Orthorhombic FeInSi2 from first principles

FeInSi2 was modelled from FeAlSi2 (Cmcm) by replacing Al by In.

The geometry is from r2SCAN (VASP, 450 eV cutoff) under symmetry constraints. Values from PBEsol (GPAW) and the machine-learned potential SevenNet-0 follow a separate relaxation.

Computing times, on virtual CPUs of a shared Intel Xeon server
Method | k-points | One run
r2SCAN (VASP) | 11×11×5 | not given
r2SCAN (GPAW) | 11×11×5 | 4.7 min on 8 CPUs
PBEsol (GPAW) | 11×11×5 | 2.8 min on 4 CPUs
r2SCAN-L (VASP) | 11×11×5 | not given
SevenNet-0 | n/a | under 1 s on 1 CPU
One run is the wall time to compute the 8-atom cell from scratch, at fixed geometry with those k-points, plus any analysis of its bands, orbitals and charges, which differs between methods.

A machine-learned potential finds that this structure, once disturbed, distorts and gains at least 23 meV per atom. The properties listed below are for a state with no moment on Fe. The density of states is a broadened average over interpolated bands, and can be 20% or more from the value at the Fermi level itself.

The crystal is orthorhombic (Cmcm). Its primitive cell in JSON:
{"lattice_angstrom": [[0.0, 1.8, -4.5349], [0.0, 1.8, 4.5349], [7.2373, 0.0, 0.0]], "species": ["In", "In", "Si", "Si", "Si", "Si", "Fe", "Fe"], "fractional": [[0.0527, 0.9473, 0.25], [0.9473, 0.0527, 0.75], [0.6608, 0.3392, 0.5475], [0.3392, 0.6608, 0.4525], [0.3392, 0.6608, 0.0475], [0.6608, 0.3392, 0.9525], [0.7741, 0.2259, 0.25], [0.2259, 0.7741, 0.75]]}

Property | Method and value
Formation energy (eV/atom) | r2SCAN gives 0.089, PBEsol gives −0.162, SevenNet-0 gives −0.190
Volume per atom (Å³) | r2SCAN gives 14.77, PBEsol gives 14.58, SevenNet-0 gives 15.55
Bulk modulus (GPa) | SevenNet-0 gives 106
Density of states at E_F (states/eV per atom) | r2SCAN gives 0.39, PBEsol gives 0.43

It has no band gap in r2SCAN, and the states at the Fermi level are mainly Fe d.

At 0 K, SevenNet-0 finds a vibration that is very soft or unstable. In r2SCAN it is unstable against its elements.